PdRhRu12 (P2/m)

This crystal was built from IrCo6 (R-3m; itself made from Co by substitution) by replacing Co by Ru, then replacing Ir by Pd, then replacing 50% of the Pd by Rh in an ordered pattern.

How was it computed?
Structure relaxed by r2SCAN in our DFT code. Relaxed separately: the hybrid HSE06 (our DFT code) and PBEsol (our DFT code).

Computing times, on virtual CPUs of a shared AMD EPYC server
Method | k-points | One run
r2SCAN (our DFT code) | 11×7×2 | 2.4 min on 1 CPU
r2SCAN (VASP) | 11×7×2 | not given
PBEsol (our DFT code) | 11×7×2 | 93 s on 1 CPU
r2SCAN+SOC (our DFT code) | 11×7×2 | 8.1 min on 12 CPUs
HSE06 (our DFT code) | 10×7×2 | 2.7 min on 8 CPUs
One run is the wall time to compute the 14-atom cell from scratch, at fixed geometry with those k-points, plus any analysis of its bands, orbitals and charges, which differs between methods.

HSE06 tends to make a metal's bands too wide and its moments too large, so a GGA is often nearer to measurement. The density of states is a broadened average over interpolated bands, and can be 20% or more from the value at the Fermi level itself.

Where are the atoms?
The crystal is monoclinic (P2/m). Its primitive cell in extended XYZ format, in Å:
14
Lattice="2.6795 0 0 0 -4.6441 -0.0006 0 1.546 -15.3561" pbc="T T T"
Ru 0 -3.107 -2.273
Ru 1.34 -0.758 -2.238
Ru 1.34 -3.871 -4.373
Ru 0 -1.551 -4.399
Ru 0 -0.003 -6.589
Ru 1.34 -2.324 -6.584
Ru 0 -3.095 -8.768
Ru 1.34 -0.774 -8.772
Ru 1.34 0.773 -10.984
Ru 0 -1.547 -10.958
Ru 0 0.008 -13.083
Ru 1.34 -2.34 -13.119
Rh 0 0 0
Pd 1.34 -2.322 0

What does the calculation predict?
Property | Method and value
Formation energy (eV/atom) | r2SCAN gives 0.119, HSE06 gives 0.150, PBEsol gives 0.111
Volume per atom (Å³) | r2SCAN gives 13.65, HSE06 gives 13.38, PBEsol gives 13.46
Bulk modulus (GPa) | PBEsol gives 326
Density of states within 0.4 eV of E_F (states/eV per atom) | r2SCAN gives 1.06, HSE06 gives 0.85, PBEsol gives 1.07
Shear modulus (GPa) | PBEsol gives 193
Debye temperature from elasticity (K) | PBEsol gives 545

It has no band gap in r2SCAN, and the states at the Fermi level are mainly Ru d. It has none in HSE06 either.

What is known of its stability?
At 0 K, PBEsol finds no imaginary vibration at the zone centre. In r2SCAN it is unstable against its elements.